Computed properties of LaYAs2Te2 (P21/m)

LaYAs2Te2 was modelled from YAsTe (Pnma) by making a 2 + 2 superlattice of Y and La (001) planes ({100} on the underlying tetragonal axes).

Method
r2SCAN: meta-GGA DFT (VASP), gave the structure
PBEsol: plane-wave DFT (VASP), relaxed for itself
PET-MAD-S 1.6: machine-learned potential, relaxed for itself

Computing times, on virtual CPUs of a shared AMD EPYC server
Method | k-points | One run
r2SCAN (VASP) | 5×3×1 | 5.1 min on 8 CPUs
PBEsol (VASP) | 5×3×1 | 7.5 min on 4 CPUs
MS-PBEl (VASP) | 5×3×1 | 6 min on 12 CPUs
r2SCAN0 (VASP) | 3×2×1 | 9.1 min on 16 CPUs
HSE06 (VASP) | 4×2×1 | 22 min on 16 CPUs
PET-MAD-S 1.6 | n/a | under 1 s on 1 CPU
One run is the wall time to compute the 24-atom cell from scratch, at fixed geometry with those k-points, plus any analysis of its bands, orbitals and charges, which differs between methods. Semilocal runs correct the energies, forces and stresses of HSE06 (VASP) for a coarse k-mesh, and a single run's time leaves them out.

Structure
Monoclinic, P21/m (No. 11), with a = 8.527 Å, b = 4.125 Å, c = 18.750 Å, β = 90.0°
As 2e (0.093, 1/4, 0.9962), 2e (0.409, 3/4, 0.0054), 2e (0.173, 1/4, 0.4932), 2e (0.644, 1/4, 0.4968)
La 2e (0.139, 3/4, 0.1321), 2e (0.111, 3/4, 0.6287)
Y 2e (0.363, 1/4, 0.8715), 2e (0.391, 1/4, 0.3695)
Te 2e (0.148, 3/4, 0.3142), 2e (0.370, 1/4, 0.6863), 2e (0.875, 1/4, 0.1864), 2e (0.399, 1/4, 0.1870)

Properties
Property | Method and value
Formation energy (eV/atom) | r2SCAN gives −1.407, PBEsol gives −1.234, PET-MAD-S 1.6 gives −1.417
Volume per atom (Å³) | r2SCAN gives 27.48, PBEsol gives 26.04, PET-MAD-S 1.6 gives 27.61
Bulk modulus (GPa) | PET-MAD-S 1.6 gives 55

It has no band gap in r2SCAN. It has none in HSE06 either.

Stability
At 0 K, PET-MAD-S 1.6 finds no imaginary vibration in a supercell of 48 atoms.